Trigonal MgSnS3 from first principles

MgSnS3 was modelled from MnSnS3 (R3m; itself made from Bi2Te3 by substitution) by replacing Mn by Mg.

Structure relaxed by rev-vdW-DF2 in the program VASP.

Computing times, on virtual CPUs of a shared server
Method | k-points | One run
rev-vdW-DF2 (VASP) | 13×13×13 | 1.9 min on 4 CPUs
r2SCAN+rVV10 (VASP) | 13×13×13 | 14 min on 2 CPUs
One run is the wall time to compute the 5-atom cell from scratch, at fixed geometry with those k-points, plus any analysis of its bands, orbitals and charges, which differs between methods.

A machine-learned potential finds that this structure, once disturbed, distorts and gains at least 37 meV per atom. The formation energy's elemental references include the S8 molecule.

The crystal is trigonal (R3m). Its primitive cell in extended XYZ format, in Å:
5
Lattice="3.8207 0 0 -1.9104 -3.3089 0 0 2.2059 -8.4801" pbc="T T T"
S 1.91 -1.103 -3.097
S 0 0 -0.134
S 0 0 -5.584
Mg 1.91 1.103 -6.437
Sn 0 -2.206 -1.709

Mg has 6 S at 2.37 to 3.10 Å; Sn has 6 S at 2.61 to 2.71 Å.

Method | Formation energy (eV/atom) | Volume per atom (Å³)
rev-vdW-DF2 | −0.771 | 21.44

It has no band gap in rev-vdW-DF2.